Relaxed structures: Sc5In2GaN8

In Sc5In2GaN8, one N atom in 32 (site 7 of 8) was replaced by C, O or P. All runs used one cell of 64 atoms, in which the atoms and the lattice relaxed.

Sc5In2GaN8 (Cm), relaxed in r2SCAN:
{"group": "Cm", "cell": {"a": 20.712, "b": 3.205, "c": 5.546, "beta": 95.26}, "sites": [["Ga", "2a", 0.25, 0, 0.7523], ["In", "2a", 0.2502, 0.5, 0.2509], ["In", "2a", 0.4997, 0, 0.4993], ["N", "2a", 0.0652, 0, 0.6906], ["N", "2a", 0.0653, 0.5, 0.1808], ["N", "2a", 0.1876, 0, 0.0514], ["N", "2a", 0.1889, 0.5, 0.5703], ["N", "2a", 0.3099, 0.5, 0.9264], ["N", "2a", 0.3133, 0, 0.4512], ["N", "2a", 0.4335, 0.5, 0.3037], ["N", "2a", 0.436, 0, 0.8244], ["Sc", "2a", 0.0003, 0, 0.999], ["Sc", "2a", 0.1269, 0, 0.3762], ["Sc", "2a", 0.1273, 0.5, 0.8735], ["Sc", "2a", 0.3725, 0.5, 0.627], ["Sc", "2a", 0.3735, 0, 0.1229]]}

Sc5In2GaN8 (Cm), relaxed in PBEsol:
{"group": "Cm", "cell": {"a": 20.588, "b": 3.192, "c": 5.523, "beta": 95.31}, "sites": [["Ga", "2a", 0.2499, 0, 0.7524], ["In", "2a", 0.2503, 0.5, 0.251], ["In", "2a", 0.4997, 0, 0.4991], ["N", "2a", 0.0655, 0.5, 0.1796], ["N", "2a", 0.0656, 0, 0.6915], ["N", "2a", 0.1872, 0, 0.0513], ["N", "2a", 0.1886, 0.5, 0.5702], ["N", "2a", 0.3102, 0.5, 0.9261], ["N", "2a", 0.3139, 0, 0.4518], ["N", "2a", 0.4331, 0.5, 0.3027], ["N", "2a", 0.4359, 0, 0.8259], ["Sc", "2a", 0.0002, 0, 0.9992], ["Sc", "2a", 0.127, 0, 0.3757], ["Sc", "2a", 0.1271, 0.5, 0.8735], ["Sc", "2a", 0.3727, 0.5, 0.627], ["Sc", "2a", 0.3733, 0, 0.1229]]}

Sc5In2GaN8 (Cm), relaxed in HSE06:
{"group": "Cm", "cell": {"a": 20.664, "b": 3.196, "c": 5.53, "beta": 95.23}, "sites": [["Ga", "2a", 0.25, 0, 0.7523], ["In", "2a", 0.2502, 0.5, 0.2509], ["In", "2a", 0.4997, 0, 0.4994], ["N", "2a", 0.0652, 0.5, 0.181], ["N", "2a", 0.0652, 0, 0.6907], ["N", "2a", 0.1876, 0, 0.0515], ["N", "2a", 0.1889, 0.5, 0.5701], ["N", "2a", 0.31, 0.5, 0.9265], ["N", "2a", 0.3133, 0, 0.4509], ["N", "2a", 0.4335, 0.5, 0.3038], ["N", "2a", 0.436, 0, 0.8241], ["Sc", "2a", 0.0003, 0, 0.9992], ["Sc", "2a", 0.1268, 0, 0.3764], ["Sc", "2a", 0.1274, 0.5, 0.8735], ["Sc", "2a", 0.3725, 0.5, 0.6269], ["Sc", "2a", 0.3735, 0, 0.123]]}

C substituting for N (site 7 of 8) in Sc5In2GaN8 (Cm), 1 in 32, relaxed in r2SCAN:
64
Lattice="-0.4884 -6.4286 5.5307 0.4896 -6.4278 -5.5298 10.3467 1.6061 -0.0149" pbc="T T T"
In 5.552 -4.826 -4.145
N 9.317 -4.819 -3.858
Sc 2.934 -6.429 -3.453
C 6.694 -6.429 -3.031
N 6.752 -3.191 -3.033
In 10.576 -6.43 -2.781
In 0.245 -4.819 -2.767
N 4.072 -8.07 -2.401
N 4.072 -4.784 -2.401
Sc 7.893 -8.058 -2.059
Sc 7.895 -4.8 -2.059
Sc 7.898 -1.6 -2.068
N 1.493 -9.648 -1.715
N 1.502 -6.428 -1.714
N 1.495 -3.208 -1.714
Ga 5.3 -9.665 -1.372
Ga 5.354 -6.431 -1.387
Ga 5.3 -3.197 -1.373
N 9.116 -9.649 -0.979
N 9.114 -6.428 -0.978
N 9.117 -3.21 -0.98
N 9.112 0 -0.985
Sc 2.694 -11.255 -0.705
Sc 2.704 -8.038 -0.713
Sc 2.705 -4.817 -0.713
Sc 2.694 -1.602 -0.706
N 6.448 -11.243 -0.435
N 6.468 -8.063 -0.382
N 6.468 -4.795 -0.383
N 6.448 -1.615 -0.435
Sc 0.013 -9.642 -0.002
Sc 0.014 -6.428 -0.004
Sc 0.008 -3.211 -0.001
Sc 0.003 -0.003 0.001
N 3.865 -9.65 0.277
N 3.877 -6.429 0.259
N 3.865 -3.207 0.277
N 3.827 0 0.258
Sc 7.669 -9.639 0.678
Sc 7.675 -6.428 0.675
Sc 7.669 -3.218 0.677
Sc 7.65 -0.001 0.679
N 1.255 -11.248 0.995
N 1.261 -8.031 0.991
N 1.261 -4.825 0.992
N 1.251 -1.608 0.994
In 5.059 -8.035 1.379
In 5.058 -4.823 1.379
In 5.062 -1.604 1.385
N 8.832 -8.036 1.67
N 8.831 -4.822 1.668
N 8.825 -1.611 1.672
Sc 2.445 -9.644 2.078
Sc 2.442 -6.428 2.071
Sc 2.441 -3.211 2.078
N 6.271 -6.429 2.485
N 6.262 -3.238 2.498
In 10.101 -6.428 2.746
In 10.098 -3.217 2.746
N 3.622 -8.026 3.136
N 3.62 -4.829 3.135
Sc 7.409 -4.83 3.464
N 1.009 -6.428 3.809
Ga 4.799 -6.43 4.148

C substituting for N (site 7 of 8) in Sc5In2GaN8 (Cm), 1 in 32, relaxed in PBEsol:
64
Lattice="-0.4881 -6.402 5.5105 0.4892 -6.4011 -5.5093 10.2827 1.5995 -0.0199" pbc="T T T"
In 5.522 -4.806 -4.13
N 9.25 -4.799 -3.854
Sc 2.919 -6.402 -3.443
C 6.663 -6.402 -3.022
N 6.722 -3.176 -3.022
In 10.512 -6.403 -2.776
In 0.245 -4.8 -2.758
N 4.039 -8.033 -2.393
N 4.04 -4.768 -2.392
Sc 7.847 -8.024 -2.056
Sc 7.848 -4.781 -2.057
Sc 7.855 -1.593 -2.064
N 1.494 -9.605 -1.703
N 1.501 -6.401 -1.702
N 1.495 -3.196 -1.702
Ga 5.267 -9.62 -1.372
Ga 5.318 -6.404 -1.387
Ga 5.267 -3.187 -1.372
N 9.055 -9.609 -0.971
N 9.052 -6.402 -0.971
N 9.056 -3.196 -0.973
N 9.052 0.001 -0.976
Sc 2.677 -11.207 -0.704
Sc 2.687 -8.004 -0.711
Sc 2.687 -4.798 -0.71
Sc 2.677 -1.596 -0.704
N 6.413 -11.194 -0.438
N 6.431 -8.028 -0.385
N 6.431 -4.777 -0.386
N 6.413 -1.61 -0.439
Sc 0.011 -9.602 -0.003
Sc 0.012 -6.401 -0.004
Sc 0.007 -3.198 0
Sc 0.002 -0.003 0.002
N 3.835 -9.609 0.271
N 3.848 -6.402 0.256
N 3.835 -3.195 0.271
N 3.794 0 0.254
Sc 7.617 -9.598 0.673
Sc 7.622 -6.402 0.67
Sc 7.618 -3.206 0.672
Sc 7.597 -0.001 0.674
N 1.254 -11.201 0.982
N 1.259 -7.997 0.978
N 1.258 -4.805 0.979
N 1.251 -1.602 0.982
In 5.026 -8.003 1.373
In 5.026 -4.802 1.373
In 5.033 -1.597 1.379
N 8.767 -8.002 1.653
N 8.767 -4.802 1.652
N 8.76 -1.604 1.656
Sc 2.432 -9.604 2.066
Sc 2.428 -6.401 2.061
Sc 2.429 -3.198 2.067
N 6.237 -6.402 2.476
N 6.232 -3.227 2.488
In 10.038 -6.402 2.73
In 10.035 -3.203 2.731
N 3.593 -7.993 3.124
N 3.593 -4.809 3.124
Sc 7.366 -4.81 3.448
N 1.01 -6.402 3.802
Ga 4.768 -6.404 4.132

C substituting for N (site 7 of 8) in Sc5In2GaN8 (Cm), 1 in 32, relaxed in HSE06:
64
Lattice="-0.4855 -6.411 5.514 0.4843 -6.4112 -5.5143 10.3376 1.6038 -0.0079" pbc="T T T"
In 5.537 -4.808 -4.13
N 9.306 -4.803 -3.841
Sc 2.926 -6.412 -3.441
C 6.679 -6.41 -3.014
N 6.74 -3.183 -3.018
In 10.566 -6.411 -2.767
In 0.244 -4.806 -2.76
N 4.06 -8.05 -2.393
N 4.062 -4.772 -2.393
Sc 7.89 -1.592 -2.057
Sc 7.892 -8.038 -2.047
Sc 7.894 -4.783 -2.047
N 1.49 -9.621 -1.708
N 1.499 -6.411 -1.709
N 1.493 -3.201 -1.708
Ga 5.291 -9.633 -1.37
Ga 5.339 -6.412 -1.383
Ga 5.294 -3.19 -1.369
N 9.101 -9.621 -0.974
N 9.102 -6.41 -0.973
N 9.104 -3.2 -0.975
N 9.101 0.002 -0.977
Sc 2.691 -11.224 -0.703
Sc 2.701 -8.016 -0.712
Sc 2.702 -4.805 -0.71
Sc 2.692 -1.599 -0.703
N 6.439 -11.213 -0.425
N 6.461 -8.038 -0.377
N 6.461 -4.781 -0.377
N 6.442 -1.608 -0.425
Sc 0.014 -9.616 -0.002
Sc 0.017 -6.41 -0.003
Sc 0.01 -3.203 0
Sc 0.006 -0.003 0.002
N 3.863 -9.623 0.273
N 3.878 -6.411 0.255
N 3.864 -3.199 0.273
N 3.826 0 0.258
Sc 7.66 -9.612 0.682
Sc 7.665 -6.409 0.677
Sc 7.661 -3.207 0.681
Sc 7.645 0.001 0.683
N 1.252 -11.217 0.989
N 1.258 -8.009 0.988
N 1.258 -4.813 0.989
N 1.25 -1.604 0.991
In 5.053 -8.012 1.377
In 5.053 -4.809 1.377
In 5.053 -1.603 1.385
N 8.821 -8.012 1.672
N 8.821 -4.807 1.672
N 8.82 -1.606 1.673
Sc 2.443 -9.617 2.073
Sc 2.441 -6.41 2.069
Sc 2.44 -3.204 2.074
N 6.261 -6.41 2.482
N 6.255 -3.227 2.497
In 10.093 -6.409 2.745
In 10.093 -3.207 2.745
N 3.621 -8.003 3.129
N 3.622 -4.818 3.129
Sc 7.404 -4.817 3.457
N 1.011 -6.411 3.799
Ga 4.796 -6.412 4.141

O substituting for N (site 7 of 8) in Sc5In2GaN8 (Cm), 1 in 32, relaxed in r2SCAN:
64
Lattice="-0.5056 -6.3921 5.527 0.5057 -6.3921 -5.527 10.3721 1.598 -0.0437" pbc="T T T"
In 5.546 -4.769 -4.184
N 9.357 -4.793 -3.892
Sc 2.939 -6.392 -3.461
O 6.904 -6.392 -3.16
N 6.774 -3.226 -3.079
In 10.623 -6.391 -2.816
In 10.619 -3.197 -2.816
N 4.179 -7.96 -2.371
N 4.179 -4.823 -2.371
Sc 7.952 -8.003 -2.081
Sc 7.952 -4.781 -2.08
Sc 7.926 -1.602 -2.098
N 1.509 -9.587 -1.716
N 1.506 -6.392 -1.715
N 1.507 -3.198 -1.717
Ga 5.306 -9.556 -1.397
Ga 5.305 -3.229 -1.395
Ga 5.17 -6.394 -1.253
N 9.121 -9.577 -1.027
N 9.12 -6.393 -1.029
N 9.119 -3.206 -1.027
N 9.134 0 -1.03
Sc 2.699 -11.18 -0.712
Sc 2.67 -7.999 -0.702
Sc 2.672 -4.787 -0.703
Sc 2.699 -1.602 -0.712
N 6.453 -7.966 -0.461
N 6.453 -4.819 -0.461
N 6.471 -11.191 -0.424
N 6.471 -1.592 -0.424
Sc 0.001 -9.59 0.003
Sc 0.002 -6.393 0.004
Sc 0.01 -3.197 -0.006
N 3.854 -9.578 0.279
N 3.842 -6.393 0.298
N 3.855 -3.207 0.278
N 3.897 0 0.293
Sc 7.691 -9.601 0.645
Sc 7.684 -6.393 0.637
Sc 7.69 -3.184 0.645
Sc 7.728 0.001 0.606
N 1.267 -11.187 0.999
N 1.256 -7.993 1.002
N 1.259 -4.791 1
N 1.269 -1.596 0.999
In 5.041 -1.623 1.343
In 5.061 -7.997 1.387
In 5.061 -4.788 1.387
N 8.838 -7.992 1.639
N 8.839 -4.792 1.64
N 8.852 -1.599 1.635
Sc 2.423 -9.581 2.061
Sc 2.432 -6.392 2.073
Sc 2.424 -3.202 2.06
N 6.269 -3.167 2.448
N 6.266 -6.392 2.455
In 10.108 -6.392 2.715
In 10.115 -3.197 2.714
N 3.639 -7.999 3.15
N 3.64 -4.785 3.15
Sc 7.422 -4.791 3.429
N 1.005 -6.391 3.815
Ga 4.812 -6.393 4.141
Sc -0.484 -6.388 5.52

O substituting for N (site 7 of 8) in Sc5In2GaN8 (Cm), 1 in 32, relaxed in PBEsol:
64
Lattice="-0.5038 -6.3692 5.5036 0.5042 -6.3693 -5.5037 10.31 1.592 -0.0461" pbc="T T T"
In 5.511 -4.751 -4.167
N 9.291 -4.777 -3.884
Sc 2.923 -6.369 -3.449
O 6.872 -6.37 -3.133
N 6.744 -3.215 -3.062
In 10.562 -6.368 -2.807
In 10.557 -3.186 -2.808
N 4.148 -7.934 -2.361
N 4.147 -4.804 -2.361
Sc 7.909 -7.974 -2.072
Sc 7.909 -4.765 -2.072
Sc 7.883 -1.596 -2.091
N 1.509 -9.553 -1.704
N 1.505 -6.369 -1.703
N 1.506 -3.186 -1.704
Ga 5.276 -9.528 -1.393
Ga 5.275 -3.212 -1.392
Ga 5.147 -6.371 -1.262
N 9.062 -9.544 -1.017
N 9.063 -6.37 -1.018
N 9.06 -3.195 -1.017
N 9.073 -0.001 -1.02
Sc 2.681 -11.14 -0.71
Sc 2.654 -7.969 -0.702
Sc 2.656 -4.771 -0.702
Sc 2.68 -1.596 -0.71
N 6.418 -7.938 -0.463
N 6.418 -4.801 -0.463
N 6.438 -11.152 -0.424
N 6.437 -1.587 -0.424
Sc 0.001 -9.555 0.004
Sc 0.002 -6.37 0.005
Sc 0.008 -3.186 -0.005
N 3.824 -9.542 0.271
N 3.813 -6.37 0.291
N 3.824 -3.197 0.27
N 3.865 0 0.286
Sc 7.642 -9.566 0.641
Sc 7.635 -6.37 0.634
Sc 7.64 -3.174 0.642
Sc 7.677 0.001 0.604
N 1.265 -11.148 0.987
N 1.255 -7.965 0.989
N 1.257 -4.774 0.987
N 1.267 -1.59 0.986
In 5.007 -1.619 1.336
In 5.032 -7.968 1.38
In 5.032 -4.771 1.38
N 8.776 -7.964 1.624
N 8.777 -4.776 1.625
N 8.788 -1.593 1.62
Sc 2.412 -3.191 2.05
Sc 2.411 -9.547 2.051
Sc 2.42 -6.369 2.061
N 6.237 -6.37 2.448
N 6.24 -3.155 2.441
In 10.048 -6.369 2.7
In 10.054 -3.185 2.699
N 3.609 -7.969 3.136
N 3.61 -4.769 3.137
Sc 7.38 -4.774 3.413
N 1.006 -6.368 3.804
Ga 4.782 -6.37 4.122
Sc -0.485 -6.365 5.497

P substituting for N (site 7 of 8) in Sc5In2GaN8 (Cm), 1 in 32, relaxed in r2SCAN:
64
Lattice="-0.4536 -6.4851 5.5594 0.4607 -6.4791 -5.5519 10.4131 1.6147 0.0499" pbc="T T T"
Sc 0.491 -6.471 -5.542
In 5.47 -4.765 -4.25
N 9.369 -4.852 -3.799
Sc 2.974 -6.479 -3.448
N 6.773 -3.228 -2.965
P 6.61 -6.48 -2.941
In 0.263 -4.844 -2.792
In 10.643 -6.483 -2.726
N 4.017 -8.213 -2.434
N 4.015 -4.729 -2.445
Sc 8.074 -4.738 -1.951
Sc 7.921 -1.608 -2.021
Sc 8.058 -8.235 -1.947
N 1.477 -9.737 -1.718
N 1.519 -6.475 -1.726
N 1.475 -3.218 -1.722
Ga 5.301 -9.71 -1.403
Ga 5.332 -3.364 -1.381
Ga 5.385 -6.534 -1.039
N 9.175 -9.746 -0.902
N 9.201 -6.482 -0.899
N 9.181 -3.225 -0.91
N 9.169 0.001 -0.935
Sc 2.698 -11.354 -0.721
Sc 2.715 -8.115 -0.737
Sc 2.718 -4.845 -0.739
Sc 2.697 -1.606 -0.726
N 6.515 -11.34 -0.37
N 6.513 -1.628 -0.377
N 6.524 -8.123 -0.278
N 6.518 -4.843 -0.294
Sc 0.041 -9.714 0.018
Sc 0.052 -6.482 0.016
Sc 0.029 -3.241 -0.006
N 3.894 -9.693 0.242
N 3.894 -3.274 0.237
N 3.842 -0.003 0.221
N 3.917 -6.485 0.277
Sc 7.784 -0.005 0.657
Sc 7.722 -9.737 0.765
Sc 7.781 -6.484 0.752
Sc 7.725 -3.231 0.763
N 1.276 -11.334 0.991
N 1.27 -8.083 0.992
N 1.269 -4.869 0.984
N 1.264 -1.622 0.988
In 5.016 -1.734 1.312
In 5.108 -8.123 1.483
In 5.105 -4.867 1.471
N 8.901 -4.861 1.749
N 8.904 -8.107 1.752
N 8.9 -1.632 1.753
Sc 2.453 -9.694 2.1
Sc 2.479 -6.477 2.086
Sc 2.432 -3.251 2.093
N 6.314 -6.491 2.57
N 6.314 -3.272 2.586
In 10.178 -6.48 2.828
In -0.217 -4.877 2.765
N 3.638 -8.059 3.144
N 3.645 -4.865 3.149
Sc 7.46 -4.886 3.544
N 1.036 -6.48 3.825
Ga 4.864 -6.528 4.218

P substituting for N (site 7 of 8) in Sc5In2GaN8 (Cm), 1 in 32, relaxed in PBEsol:
64
Lattice="-0.4605 -6.4515 5.5362 0.4668 -6.446 -5.5292 10.3537 1.6071 0.0327" pbc="T T T"
Sc 0.495 -6.438 -5.517
In 5.445 -4.737 -4.234
N 9.313 -4.832 -3.807
Sc 2.963 -6.441 -3.441
N 6.756 -3.21 -2.969
P 6.587 -6.446 -2.938
In 0.267 -4.821 -2.781
In 10.587 -6.45 -2.732
N 3.995 -8.155 -2.422
N 3.992 -4.723 -2.43
Sc 8.024 -8.197 -1.957
Sc 8.039 -4.712 -1.958
Sc 7.89 -1.597 -2.03
N 1.476 -9.687 -1.707
N 1.515 -6.442 -1.713
N 1.475 -3.202 -1.71
Ga 5.283 -9.662 -1.395
Ga 5.303 -3.322 -1.384
Ga 5.321 -6.501 -1.066
N 9.121 -9.7 -0.907
N 9.147 -6.448 -0.906
N 9.128 -3.205 -0.915
N 9.117 0.002 -0.942
Sc 2.681 -11.293 -0.719
Sc 2.693 -8.074 -0.737
Sc 2.696 -4.821 -0.737
Sc 2.679 -1.595 -0.725
N 6.473 -11.283 -0.395
N 6.476 -1.625 -0.398
N 6.486 -8.09 -0.305
N 6.484 -4.821 -0.314
Sc 0.038 -9.664 0.021
Sc 0.047 -6.45 0.02
Sc 0.029 -3.223 -0.003
N 3.857 -9.64 0.241
N 3.858 -3.259 0.236
N 3.806 -0.001 0.224
N 3.874 -6.451 0.283
Sc 7.739 -0.006 0.644
Sc 7.672 -9.684 0.748
Sc 7.724 -6.45 0.726
Sc 7.671 -3.214 0.743
N 1.27 -11.278 0.978
N 1.265 -8.045 0.983
N 1.265 -4.845 0.975
N 1.261 -1.616 0.976
In 4.985 -1.722 1.302
In 5.079 -8.079 1.466
In 5.078 -4.84 1.454
N 8.84 -8.069 1.721
N 8.839 -4.837 1.718
N 8.837 -1.62 1.722
Sc 2.439 -9.644 2.088
Sc 2.467 -6.443 2.074
Sc 2.423 -3.23 2.079
N 6.289 -6.457 2.543
N 6.293 -3.253 2.56
In 10.117 -6.447 2.797
In -0.218 -4.852 2.751
N 3.613 -8.031 3.133
N 3.622 -4.84 3.137
Sc 7.428 -4.862 3.508
N 1.03 -6.447 3.814
Ga 4.836 -6.475 4.198
